Relaxed structures: ZnS

The amount of Br in ZnS was varied, by putting it in place of one S atom in cells of 32, 16 and 8 atoms. In each cell the atoms and the lattice relaxed.

Br substituting for S in ZnS (F-43m), 12.5% Br, relaxed in PBEsol (GPAW):
{"group": "F-43m", "cell": {"a": 10.873}, "sites": [["Br", "4d", 0.25, 0.25, 0.75], ["S", "4c", 0.25, 0.25, 0.25], ["S", "24f", 0, 0, 0.2447], ["Zn", "16e", 0.1049, 0.1049, 0.6049], ["Zn", "16e", 0.1257, 0.1257, 0.1257]]}

Br substituting for S in ZnS (F-43m), 25% Br, relaxed in PBEsol (GPAW):
8
Lattice="-3.9545 -3.8896 -0.0758 -0.1073 0 -5.5316 3.9545 -3.8896 0.0758" pbc="T T T"
Zn 0.031 -3.731 -5.331
Zn 0.031 -0.187 -5.331
S -1.965 -3.866 -4.163
S 1.99 -3.941 -4.088
Zn 1.057 -1.959 -3.368
Zn -1.668 -1.959 -2.879
Br 0.12 -5.848 -1.313
S 0.046 -1.959 -1.289
